CuCdZnO3 (P-3m1)

This crystal was derived from MgCdZnO3 (P-3m1; itself made from MgZn2O3 by substitution) by replacing Mg by Cu.

Structure relaxed by r2SCAN in our DFT code. Relaxed separately: PBEsol (our DFT code).

Computing times, on virtual CPUs of a shared AMD EPYC server
Method | k-points | One run
r2SCAN (our DFT code) | 11×11×2 | 79 s on 1 CPU
PBEsol (our DFT code) | 11×11×2 | 54 s on 1 CPU
r2SCAN+rVV10 (our DFT code) | 11×11×2 | 52 s on 1 CPU
PBEsol+DMFT (w2dynamics) | 14×14×2 | not given
One run is the wall time to compute the 12-atom cell from scratch, at fixed geometry with those k-points, plus any analysis of its bands, orbitals and charges, which differs between methods. DMFT's k-points and times are for primitive cells, which can have fewer atoms, and one run covers its bands and all the iterations of its loop.

A machine-learned potential finds that this structure, once disturbed, distorts and gains at least 42 meV per atom. r2SCAN often misses the gap of magnetic compounds like this one. The density of states is a broadened average over interpolated bands, and can be 20% or more from the value at the Fermi level itself. Bulk CuCdZnO3 was computed with parallel spins. At its relaxed geometry under PBEsol, the lower of two antiparallel starts ends within 15 meV per magnetic atom, so the true order is left open.

The crystal is trigonal (P-3m1). Its primitive cell in extended XYZ format, in Å:
12
Lattice="0 1.5519 -2.688 0 1.5519 2.688 15.3023 0 0" pbc="T T T"
O 1.178 1.552 0.896
O 6.504 1.552 -0.896
O 3.543 0 0
O 8.798 1.552 0.896
O 14.125 1.552 -0.896
O 11.759 0 0
Cu 0 0 0
Cu 7.651 0 0
Zn 2.369 1.552 -0.896
Zn 12.933 1.552 0.896
Cd 5.03 1.552 0.896
Cd 10.272 1.552 -0.896

Method | Formation energy (eV/atom) | Spin moment per atom (μB) | Volume per atom (Å³) | Density of states within 0.4 eV of E_F (states/eV per atom)
r2SCAN | −1.043 | 0.17 | 10.64 | 0.36
PBEsol | −0.878 | 0.17 | 10.56 | 0.41

It has no band gap in r2SCAN, and the states at the Fermi level are mainly Cu d and O p. VdW-DF2 in the program VASP disagrees on the volume per atom, giving 11.94 Å³. Local-orbital LDA in the program CP2K has no result, as it failed a test of convergence. The hybrid HSE06 in our DFT code has no result, as its electronic state failed the program's own checks. Dynamical mean-field theory (PBEsol+DMFT in w2dynamics; U = 9.4 eV and J = 0.98 eV on Cu d; a static U of 8 eV on O p) describes the paramagnet at 600 K. Such results depend on U and J, and a gap is typically 0.6 eV off. The paramagnet is an insulator, whose gap is set by a wide band with few states. It has a gap of about 2.0 eV and unscreened d moments of up to 0.9 μB.

At 0 K, r2SCAN finds it unstable, with imaginary vibration at the zone centre (down to 440i cm⁻¹).